Relaxed structures: InAlAsBi

One point defect at a time was put into InAlAsBi: In-on-Al antisite (site 1 of 2); Bi-on-In antisite (site 1 of 2); As interstitial. The perfect cell has 32 atoms. Its lattice was held, and the atoms relaxed.

InAlAsBi (Pm), relaxed in r2SCAN:
{"group": "Pm", "cell": {"a": 6.239, "b": 4.382, "c": 8.796, "beta": 90.08}, "sites": [["Al", "1a", 0.972, 0, 0.4958], ["Al", "1b", 0.5253, 0.5, 0.2597], ["As", "1a", 0.7349, 0, 0.2643], ["As", "1a", 0.7667, 0, 0.7387], ["Bi", "1b", 0.2307, 0.5, 0.4865], ["Bi", "1b", 0.2718, 0.5, 0.0098], ["In", "1a", 0.9766, 0, 0.0072], ["In", "1b", 0.5221, 0.5, 0.7381]]}

A neutral In-on-Al antisite (site 1 of 2) in InAlAsBi (Pm), 32-atom cell, relaxed in r2SCAN:
32
Lattice="-6.2393 8.7633 -0.0045 -6.2393 -8.7633 -0.0045 -6.233 0 8.7916" pbc="T T T"
Bi -4.619 2.191 0.027
In -9.209 -6.572 2.344
As -7.705 -4.37 2.287
In -9.227 -2.188 2.295
As -13.944 -0.011 2.282
As -7.7 -0.01 2.301
In -9.204 2.191 2.26
As -7.7 4.392 2.301
In -9.227 6.569 2.295
Al -6.432 -4.367 4.419
Al -12.671 -0.015 4.415
Al -6.39 -0.03 4.42
Bi -11.111 2.191 4.383
Al -6.39 4.411 4.42
Bi -11.02 -2.174 4.508
Bi -4.781 -2.207 4.513
Bi -4.817 2.191 4.531
As -7.889 -4.405 6.464
Al -15.421 -2.15 6.498
Al -9.182 -2.231 6.502
As -7.812 -0.121 6.47
As -14.129 0.023 6.46
Al -15.446 2.191 6.501
In -9.219 2.191 6.503
As -7.812 4.502 6.47
In -12.594 -4.35 8.74
Bi -16.999 -2.212 8.693
Bi -10.759 -2.169 8.698
In -12.643 -0.017 8.732
In -6.355 -0.031 8.745
Bi -17.031 2.191 8.685
In -12.643 4.399 8.732

A neutral In-on-Al antisite (site 1 of 2) in InAlAsBi (Pm), 32-atom cell, relaxed in PBE:
32
Lattice="-6.3086 8.8692 -0.0055 -6.3086 -8.8692 -0.0055 -6.3009 0 8.8925" pbc="T T T"
Bi -4.665 2.217 0.036
As -7.787 -4.421 2.312
In -9.329 -2.214 2.33
As -14.095 -0.013 2.306
As -7.782 -0.012 2.328
In -9.301 2.217 2.287
As -7.782 4.446 2.328
In -9.329 6.649 2.33
In -9.305 -6.652 2.384
Bi -11.245 2.217 4.426
Al -6.509 -4.419 4.47
Al -12.817 -0.015 4.464
Al -6.465 -0.033 4.472
Al -6.465 4.467 4.472
Bi -11.149 -2.2 4.566
Bi -4.841 -2.235 4.572
Bi -4.88 2.217 4.589
As -7.98 -4.46 6.534
As -7.902 -0.124 6.54
As -14.288 0.026 6.528
As -7.902 4.559 6.54
Al -9.28 -2.26 6.571
Al -15.589 -2.174 6.566
Al -15.619 2.217 6.57
In -9.332 2.217 6.572
In -12.726 -4.398 8.833
Bi -17.176 -2.242 8.79
Bi -10.867 -2.193 8.795
In -12.778 -0.017 8.826
In -6.417 -0.036 8.838
Bi -17.214 2.217 8.782
In -12.778 4.451 8.826

A neutral Bi-on-In antisite (site 1 of 2) in InAlAsBi (Pm), 32-atom cell, relaxed in r2SCAN:
32
Lattice="-6.2393 8.7633 -0.0045 -6.2393 -8.7633 -0.0045 -6.233 0 8.7916" pbc="T T T"
As -7.676 0 2.211
In -9.202 -6.567 2.344
As -7.697 -4.362 2.281
In -9.211 -2.164 2.323
In -9.211 2.164 2.323
As -7.697 4.362 2.281
In -9.202 6.567 2.344
As -13.966 0 2.561
Al -6.4 0 4.306
Al -6.424 -4.377 4.42
Al -6.424 4.377 4.42
Bi -11.062 -2.204 4.506
Bi -4.813 -2.195 4.52
Bi -11.062 2.204 4.506
Bi -4.813 2.195 4.52
Al -12.649 0 4.591
As -7.967 0 6.172
Al -9.19 -2.192 6.446
Al -9.19 2.192 6.446
As -7.89 -4.394 6.463
Al -15.435 -2.178 6.492
Al -15.435 2.178 6.492
As -7.89 4.394 6.463
As -14.135 0 6.559
In -12.601 -4.346 8.716
Bi -16.996 -2.222 8.707
Bi -10.707 -2.186 8.699
In -12.551 0 8.719
Bi -6.521 0 8.737
Bi -16.996 2.222 8.707
Bi -10.707 2.186 8.699
In -12.601 4.346 8.716

A neutral Bi-on-In antisite (site 1 of 2) in InAlAsBi (Pm), 32-atom cell, relaxed in PBE:
32
Lattice="-6.3086 8.8692 -0.0055 -6.3086 -8.8692 -0.0055 -6.3009 0 8.8925" pbc="T T T"
As -7.756 0 2.244
As -7.78 -4.418 2.312
As -7.78 4.418 2.312
In -9.306 -6.646 2.373
In -9.306 -2.192 2.357
In -9.306 2.192 2.357
In -9.306 6.646 2.373
As -14.113 0 2.561
Al -6.478 0 4.366
Al -6.496 -4.432 4.474
Al -6.496 4.432 4.474
Bi -11.19 -2.225 4.56
Bi -4.873 -2.219 4.575
Al -12.8 0 4.631
Bi -11.19 2.225 4.56
Bi -4.873 2.219 4.575
As -8.049 0 6.273
As -7.984 -4.446 6.53
Al -9.296 -2.22 6.521
Al -9.296 2.22 6.521
As -7.984 4.446 6.53
Al -15.605 -2.205 6.556
As -14.296 0 6.622
Al -15.605 2.205 6.556
In -12.745 -4.402 8.81
Bi -17.168 -2.259 8.804
Bi -10.826 -2.218 8.797
In -12.688 0 8.812
Bi -6.56 0 8.83
Bi -10.826 2.218 8.797
Bi -17.168 2.259 8.804
In -12.745 4.402 8.81

A neutral As interstitial in InAlAsBi (Pm), 32-atom cell, relaxed in r2SCAN:
33
Lattice="-6.2393 8.7633 -0.0045 -6.2393 -8.7633 -0.0045 -6.233 0 8.7916" pbc="T T T"
In -6.282 -0.308 0.31
In -9.243 -6.492 2.042
As -1.471 0.078 1.975
As -7.665 -4.346 2.206
In -9.083 2.204 2.151
As -7.646 4.417 2.225
In -9.14 6.608 2.23
In -9.247 -2.195 2.35
As -7.674 -0.036 2.513
Al -12.602 0.142 3.97
Al -6.328 -4.27 4.295
Bi -4.736 2.241 4.334
Bi -10.951 2.285 4.308
Al -6.389 4.36 4.347
Bi -11.15 -2.104 4.513
Al -6.303 0.024 4.529
Bi -10.873 6.621 4.511
As -13.649 0.98 5.961
Al -9.126 -6.107 6.238
As -7.824 -4.039 6.301
Al -9.207 -1.999 6.425
As -7.843 0.052 6.446
Al -9.225 2.106 6.403
As -7.775 4.108 6.427
Al -9.136 6.12 6.553
As -14.571 -0.584 7.484
Bi -16.804 2.047 8.494
Bi -10.927 2.039 8.531
In -6.249 -0.093 8.573
In -12.701 4.288 8.613
In -12.51 -4.609 8.702
Bi -10.674 -2.396 8.658
Bi -10.781 6.384 8.719

A neutral As interstitial in InAlAsBi (Pm), 32-atom cell, relaxed in PBE:
33
Lattice="-6.3086 8.8692 -0.0055 -6.3086 -8.8692 -0.0055 -6.3009 0 8.8925" pbc="T T T"
In -6.507 -0.437 0.318
In -3.09 2.29 2.013
As -7.828 -8.79 2.071
In -9.121 2.211 2.127
As -7.743 -4.449 2.23
In -9.256 6.667 2.222
As -7.716 4.471 2.27
In -9.349 -2.268 2.385
As -7.766 -0.081 2.609
Al -12.726 0.204 4.065
Al -6.405 -4.326 4.348
Bi -11.02 2.355 4.259
Bi -4.817 2.294 4.374
Al -6.489 4.445 4.45
Bi -11.01 6.696 4.542
Bi -11.282 -2.106 4.558
Al -6.357 0.025 4.63
Al -9.095 -6.18 6.139
As -13.519 1.139 6.161
As -7.895 -4.042 6.385
Al -9.342 2.208 6.439
Al -9.299 -1.981 6.474
As -7.941 0.115 6.548
As -7.892 4.261 6.566
Al -9.327 6.31 6.684
As -14.855 -0.383 7.526
Bi -16.786 1.886 8.459
Bi -11.109 1.934 8.566
Bi -10.827 -2.494 8.716
In -6.369 -0.104 8.738
In -12.837 4.269 8.727
In -12.612 -4.822 8.81
Bi -10.964 6.422 8.869
